Relaxed structures: Ni4P2O9

In Ni4P2O9, every Ni atom was replaced by Mn, Cu or Pt. Each began in the structure of Ni4P2O9, and the atoms and the lattice relaxed within its symmetry.

Ni4P2O9 (Pnma), spin-polarized, relaxed in r2SCAN:
{"group": "Pnma", "cell": {"a": 8.37, "b": 6.272, "c": 13.121}, "sites": [["Ni", "4c", 0.0788, 0.75, 0.08], ["Ni", "4c", 0.146, 0.25, 0.4311], ["Ni", "8d", 0.138, 0.5118, 0.6447], ["O", "4c", 0.0785, 0.75, 0.7402], ["O", "4c", 0.1086, 0.75, 0.5418], ["O", "4c", 0.1138, 0.75, 0.9282], ["O", "4c", 0.1515, 0.25, 0.921], ["O", "4c", 0.1901, 0.25, 0.5778], ["O", "8d", 0.1008, 0.5467, 0.378], ["O", "8d", 0.117, 0.0481, 0.1486], ["P", "4c", 0.0128, 0.25, 0.1566], ["P", "4c", 0.1708, 0.75, 0.4272]]}

Ni4P2O9 (Pnma), spin-polarized, relaxed in PBEsol (doubtful):
{"group": "Pnma", "cell": {"a": 8.2, "b": 6.203, "c": 13.022}, "sites": [["Ni", "4c", 0.0785, 0.75, 0.0818], ["Ni", "4c", 0.1391, 0.25, 0.435], ["Ni", "8d", 0.1388, 0.5009, 0.6486], ["O", "4c", 0.0835, 0.75, 0.7395], ["O", "4c", 0.108, 0.75, 0.5386], ["O", "4c", 0.1159, 0.75, 0.9303], ["O", "4c", 0.1522, 0.25, 0.9125], ["O", "4c", 0.1867, 0.25, 0.582], ["O", "8d", 0.0941, 0.5432, 0.3721], ["O", "8d", 0.1205, 0.0452, 0.1484], ["P", "4c", 0.0126, 0.25, 0.1566], ["P", "4c", 0.1666, 0.75, 0.4234]]}

Mn4P2O9 (Pnma), spin-polarized, relaxed in PBEsol:
{"group": "Pnma", "cell": {"a": 8.762, "b": 6.377, "c": 13.631}, "sites": [["Mn", "4c", 0.0635, 0.75, 0.0829], ["Mn", "4c", 0.1576, 0.25, 0.4322], ["Mn", "8d", 0.1433, 0.5099, 0.6498], ["O", "4c", 0.0835, 0.75, 0.7436], ["O", "4c", 0.1052, 0.75, 0.9276], ["O", "4c", 0.1142, 0.75, 0.541], ["O", "4c", 0.16, 0.25, 0.9227], ["O", "4c", 0.1992, 0.25, 0.5802], ["O", "8d", 0.1002, 0.5489, 0.3817], ["O", "8d", 0.1099, 0.0498, 0.1543], ["P", "4c", 0.0108, 0.25, 0.1581], ["P", "4c", 0.1674, 0.75, 0.4299]]}

Cu4P2O9 (Pnma), spin-polarized, relaxed in r2SCAN:
{"group": "Pnma", "cell": {"a": 8.083, "b": 6.218, "c": 13.553}, "sites": [["Cu", "4c", 0.07, 0.75, 0.0864], ["Cu", "4c", 0.1428, 0.25, 0.4437], ["Cu", "8d", 0.1451, 0.5034, 0.6574], ["O", "4c", 0.0912, 0.75, 0.5276], ["O", "4c", 0.0987, 0.75, 0.7431], ["O", "4c", 0.121, 0.75, 0.928], ["O", "4c", 0.1585, 0.25, 0.921], ["O", "4c", 0.199, 0.25, 0.5874], ["O", "8d", 0.0925, 0.545, 0.3656], ["O", "8d", 0.1101, 0.0474, 0.1535], ["P", "4c", 0.0016, 0.25, 0.1583], ["P", "4c", 0.1565, 0.75, 0.4191]]}

Cu4P2O9 (Pnma), spin-polarized, relaxed in PBEsol (doubtful):
{"group": "Pnma", "cell": {"a": 8.073, "b": 6.269, "c": 13.447}, "sites": [["Cu", "4c", 0.065, 0.75, 0.0867], ["Cu", "4c", 0.1429, 0.25, 0.4474], ["Cu", "8d", 0.1478, 0.5082, 0.6563], ["O", "4c", 0.0925, 0.75, 0.5254], ["O", "4c", 0.1005, 0.75, 0.7445], ["O", "4c", 0.1199, 0.75, 0.9318], ["O", "4c", 0.163, 0.25, 0.9077], ["O", "4c", 0.1993, 0.25, 0.5927], ["O", "8d", 0.085, 0.544, 0.3621], ["O", "8d", 0.1125, 0.0479, 0.151], ["P", "4c", 0.0024, 0.25, 0.1564], ["P", "4c", 0.1511, 0.75, 0.4146]]}

Pt4P2O9 (Pnma), relaxed in PBEsol:
{"group": "Pnma", "cell": {"a": 7.798, "b": 6.414, "c": 14.872}, "sites": [["O", "4c", 0.1118, 0.75, 0.7512], ["O", "4c", 0.1541, 0.25, 0.8168], ["O", "4c", 0.1687, 0.75, 0.4623], ["O", "4c", 0.1894, 0.25, 0.5834], ["O", "4c", 0.1998, 0.75, 0.915], ["O", "8d", 0.0818, 0.064, 0.1275], ["O", "8d", 0.0877, 0.5503, 0.3159], ["P", "4c", 0.0477, 0.75, 0.8533], ["P", "4c", 0.1659, 0.75, 0.3586], ["Pt", "4c", 0.049, 0.25, 0.4668], ["Pt", "4c", 0.0609, 0.75, 0.1199], ["Pt", "8d", 0.1504, 0.5139, 0.6586]]}

Cu4P2O9 (Pnma), held on the lattice of Ni4P2O9, spin-polarized, relaxed in r2SCAN:
{"group": "Pnma", "cell": {"a": 8.37, "b": 6.271, "c": 13.121}, "sites": [["Cu", "4c", 0.065, 0.75, 0.0934], ["Cu", "4c", 0.1432, 0.25, 0.4442], ["Cu", "8d", 0.1465, 0.5043, 0.6569], ["O", "4c", 0.0902, 0.75, 0.5286], ["O", "4c", 0.0954, 0.75, 0.742], ["O", "4c", 0.1236, 0.75, 0.9307], ["O", "4c", 0.1649, 0.25, 0.9138], ["O", "4c", 0.2048, 0.25, 0.5913], ["O", "8d", 0.0883, 0.546, 0.3636], ["O", "8d", 0.1076, 0.0509, 0.1488], ["P", "4c", 0.0005, 0.25, 0.1553], ["P", "4c", 0.155, 0.75, 0.4164]]}

Cu4P2O9 (Pnma), held on the lattice of Ni4P2O9, spin-polarized, relaxed in PBEsol (doubtful):
{"group": "Pnma", "cell": {"a": 8.2, "b": 6.203, "c": 13.021}, "sites": [["Cu", "4c", 0.0631, 0.75, 0.0935], ["Cu", "4c", 0.1433, 0.25, 0.4466], ["Cu", "8d", 0.1477, 0.5086, 0.6571], ["O", "4c", 0.0931, 0.75, 0.5262], ["O", "4c", 0.1008, 0.75, 0.7456], ["O", "4c", 0.1201, 0.75, 0.9358], ["O", "4c", 0.1647, 0.25, 0.9031], ["O", "4c", 0.199, 0.25, 0.5945], ["O", "8d", 0.0848, 0.5421, 0.3589], ["O", "8d", 0.1133, 0.0483, 0.148], ["P", "4c", 0.0028, 0.25, 0.1533], ["P", "4c", 0.1521, 0.75, 0.412]]}
